Relaxed structures: AlGa3Sn4Te4

In AlGa3Sn4Te4, every Te atom was replaced by S or Se. Each began in the structure of AlGa3Sn4Te4, and the atoms and the lattice relaxed within its symmetry.

AlGa3Sn4Te4 (Pm), relaxed in r2SCAN+rVV10:
{"group": "Pm", "cell": {"a": 7.437, "b": 4.295, "c": 12.359, "beta": 101.57}, "sites": [["Al", "1a", 0.7581, 0, 0.2683], ["Ga", "1a", 0.2471, 0, 0.7383], ["Ga", "1b", 0.2497, 0.5, 0.2578], ["Ga", "1b", 0.7451, 0.5, 0.7372], ["Sn", "1a", 0.3224, 0, 0.9537], ["Sn", "1a", 0.6858, 0, 0.0505], ["Sn", "1b", 0.1787, 0.5, 0.042], ["Sn", "1b", 0.8129, 0.5, 0.9522], ["Te", "1a", 0.1215, 0, 0.3581], ["Te", "1a", 0.8817, 0, 0.6427], ["Te", "1b", 0.38, 0.5, 0.6417], ["Te", "1b", 0.6169, 0.5, 0.3575]]}

AlGa3Sn4S4 (Pm), unstable to distortion according to a learned potential, relaxed in rVV10:
{"group": "Pm", "cell": {"a": 6.193, "b": 3.53, "c": 14.222, "beta": 97.87}, "sites": [["Al", "1a", 0.607, 0, 0.3181], ["Ga", "1a", 0.3947, 0, 0.6936], ["Ga", "1b", 0.1047, 0.5, 0.3026], ["Ga", "1b", 0.8833, 0.5, 0.6894], ["S", "1a", 0.2969, 0, 0.3876], ["S", "1a", 0.6934, 0, 0.6063], ["S", "1b", 0.1995, 0.5, 0.6137], ["S", "1b", 0.7969, 0.5, 0.39], ["Sn", "1a", 0.5371, 0, 0.1152], ["Sn", "1a", 0.5405, 0, 0.8873], ["Sn", "1b", 0.972, 0.5, 0.8842], ["Sn", "1b", 0.974, 0.5, 0.1118]]}

AlGa3Sn4Se4 (Pm), relaxed in rVV10:
{"group": "Pm", "cell": {"a": 7.256, "b": 4.158, "c": 12.04, "beta": 101.53}, "sites": [["Al", "1a", 0.7685, 0, 0.2944], ["Ga", "1a", 0.2428, 0, 0.715], ["Ga", "1b", 0.2527, 0.5, 0.2806], ["Ga", "1b", 0.7373, 0.5, 0.7137], ["Se", "1a", 0.1163, 0, 0.3698], ["Se", "1a", 0.8808, 0, 0.6318], ["Se", "1b", 0.377, 0.5, 0.6278], ["Se", "1b", 0.6268, 0.5, 0.3665], ["Sn", "1a", 0.3226, 0, 0.9428], ["Sn", "1a", 0.6913, 0, 0.065], ["Sn", "1b", 0.1791, 0.5, 0.0516], ["Sn", "1b", 0.8049, 0.5, 0.9411]]}

AlGa3Sn4Se4 (Pm), held on the lattice of AlGa3Sn4Te4, relaxed in r2SCAN+rVV10:
{"group": "Pm", "cell": {"a": 7.436, "b": 4.295, "c": 12.361, "beta": 101.57}, "sites": [["Al", "1a", 0.7618, 0, 0.2746], ["Ga", "1a", 0.2452, 0, 0.7331], ["Ga", "1b", 0.2463, 0.5, 0.2626], ["Ga", "1b", 0.7449, 0.5, 0.7326], ["Se", "1a", 0.1085, 0, 0.3402], ["Se", "1a", 0.8872, 0, 0.6597], ["Se", "1b", 0.3868, 0.5, 0.6601], ["Se", "1b", 0.6184, 0.5, 0.3376], ["Sn", "1a", 0.3233, 0, 0.9519], ["Sn", "1a", 0.6868, 0, 0.0536], ["Sn", "1b", 0.179, 0.5, 0.0435], ["Sn", "1b", 0.8118, 0.5, 0.9505]]}

AlGa3Sn4Se4 (Pm), held on the lattice of AlGa3Sn4Te4, relaxed in rVV10:
{"group": "Pm", "cell": {"a": 7.592, "b": 4.388, "c": 12.416, "beta": 101.71}, "sites": [["Al", "1a", 0.7673, 0, 0.2839], ["Ga", "1a", 0.2427, 0, 0.7252], ["Ga", "1b", 0.2474, 0.5, 0.2697], ["Ga", "1b", 0.7416, 0.5, 0.7243], ["Se", "1a", 0.1081, 0, 0.3486], ["Se", "1a", 0.8843, 0, 0.6515], ["Se", "1b", 0.3841, 0.5, 0.6514], ["Se", "1b", 0.6258, 0.5, 0.3448], ["Sn", "1a", 0.3239, 0, 0.9502], ["Sn", "1a", 0.6888, 0, 0.058], ["Sn", "1b", 0.1779, 0.5, 0.0438], ["Sn", "1b", 0.8081, 0.5, 0.9485]]}
